Computed properties of SnCSi2O8 (P3)

This crystal was modelled from GeSiO4 (P321; itself made from SiO2 by substitution) by replacing 50% of the Ge by C in an ordered pattern, then replacing Ge by Sn.

The geometry is from PBE (VASP, 520 eV cutoff) under symmetry constraints. Single-point runs followed with the hybrid HSE06@PBE (GPAW). Values from the machine-learned potential MACE-MPA-0+D3(BJ) follow a separate relaxation.

Computing times, on virtual CPUs of a shared server
Method | k-points | One run
PBE (VASP) | 6×6×3 | not given
r2SCAN (GPAW) | 6×6×3 | 3.7 min on 8 CPUs
HSE06@PBE (GPAW) | 4×4×2 | 2.3 min on 4 CPUs
MACE-MPA-0+D3(BJ) | n/a | under 1 s on 1 CPU
One run is the wall time to compute the 12-atom cell from scratch, at fixed geometry with those k-points, plus any analysis of its bands, orbitals and charges, which differs between methods.

A machine-learned potential finds that this structure, once disturbed, distorts and gains at least 32 meV per atom. The formation energy's elemental references include diamond-cubic C.

The crystal is trigonal (P3). Its primitive cell in fractional coordinates:
a, b, c = 4.954, 4.954, 8.634 Å; α, β, γ = 90°, 90°, 120°
O 0.919 0.3068 0.9799
O 0.393 0.3938 0.5151
O 0.6062 0.9993 0.5151
O 0.6932 0.6122 0.9799
O 0.0007 0.607 0.5151
O 0.6667 0.3333 0.765
O 0.3333 0.6667 0.2616
O 0.3878 0.081 0.9799
Si 0.6667 0.3333 0.5782
Si 0.3333 0.6667 0.4479
C 0.6667 0.3333 0.9241
Sn 0.3333 0.6667 0.038

At 0 K, MACE-MPA-0+D3(BJ) finds it unstable, with imaginary vibration at the zone centre (down to 108i cm⁻¹).

Band gap (eV): PBE gives 2.62, HSE06@PBE gives 4.46
Formation energy (eV/atom): PBE gives −1.946, MACE-MPA-0+D3(BJ) gives −2.118
Volume per atom (Å³): PBE gives 15.29, MACE-MPA-0+D3(BJ) gives 15.03
Harmonic-mean electron mass (m_e): PBE gives 0.819

In PBE the gap is indirect; the valence edge is mainly O p; the conduction edge is mainly O p and Sn s.